Relaxed structures: InGaO3

Biaxial strain was applied to InGaO3 in the (001) plane. Positive strain is tensile. Indices refer to the conventional cell of the ordered crystal (Cm). The atoms and the rest of the lattice relaxed, so that the only stress is the imposed one.

InGaO3 (Cm), +1.2% biaxial strain in the (001) plane, relaxed in PBEsol (VASP):
{"group": "Cm", "cell": {"a": 12.672, "b": 3.269, "c": 6.01, "beta": 100.07}, "sites": [["Ga", "2a", 0.0947, 0, 0.8043], ["Ga", "2a", 0.1576, 0.5, 0.3148], ["In", "2a", 0.3422, 0, 0.6552], ["In", "2a", 0.4243, 0.5, 0.1761], ["O", "2a", 0.0062, 0.5, 0.3106], ["O", "2a", 0.015, 0.5, 0.7857], ["O", "2a", 0.1503, 0, 0.115], ["O", "2a", 0.1666, 0, 0.559], ["O", "2a", 0.3151, 0.5, 0.4054], ["O", "2a", 0.3281, 0.5, 0.8738]]}

InGaO3 (Cm), +2.4% biaxial strain in the (001) plane, relaxed in PBEsol (VASP):
{"group": "Cm", "cell": {"a": 12.823, "b": 3.307, "c": 5.998, "beta": 101.38}, "sites": [["Ga", "2a", 0.0924, 0, 0.7992], ["Ga", "2a", 0.1583, 0.5, 0.3095], ["In", "2a", 0.3401, 0, 0.665], ["In", "2a", 0.423, 0.5, 0.1903], ["O", "2a", 0.0086, 0.5, 0.2989], ["O", "2a", 0.0144, 0.5, 0.7741], ["O", "2a", 0.1522, 0, 0.1118], ["O", "2a", 0.1664, 0, 0.5588], ["O", "2a", 0.3148, 0.5, 0.4124], ["O", "2a", 0.3299, 0.5, 0.88]]}

InGaO3 (Cm), +3.6% biaxial strain in the (001) plane, relaxed in PBEsol (VASP):
{"group": "Cm", "cell": {"a": 12.976, "b": 3.346, "c": 5.974, "beta": 102.42}, "sites": [["Ga", "2a", 0.3415, 0, 0.6941], ["Ga", "2a", 0.4097, 0.5, 0.2051], ["In", "2a", 0.0768, 0, 0.7969], ["In", "2a", 0.1613, 0.5, 0.3276], ["O", "2a", 0.1673, 0, 0.115], ["O", "2a", 0.1859, 0, 0.5834], ["O", "2a", 0.3337, 0.5, 0.4406], ["O", "2a", 0.3475, 0.5, 0.8902], ["O", "2a", 0.4865, 0, 0.236], ["O", "2a", 0.4898, 0, 0.7112]]}

InGaO3 (Cm), +3.6% biaxial strain in the (001) plane, other dimensions held, relaxed in PBEsol (VASP):
{"group": "Cm", "cell": {"a": 12.972, "b": 3.346, "c": 6.031, "beta": 99.3}, "sites": [["Ga", "2a", 0.3427, 0, 0.6873], ["Ga", "2a", 0.4099, 0.5, 0.1978], ["In", "2a", 0.0738, 0, 0.8152], ["In", "2a", 0.1601, 0.5, 0.34], ["O", "2a", 0.1632, 0, 0.1228], ["O", "2a", 0.1869, 0, 0.5933], ["O", "2a", 0.3326, 0.5, 0.4374], ["O", "2a", 0.3525, 0.5, 0.8871], ["O", "2a", 0.4857, 0, 0.2221], ["O", "2a", 0.4927, 0, 0.697]]}
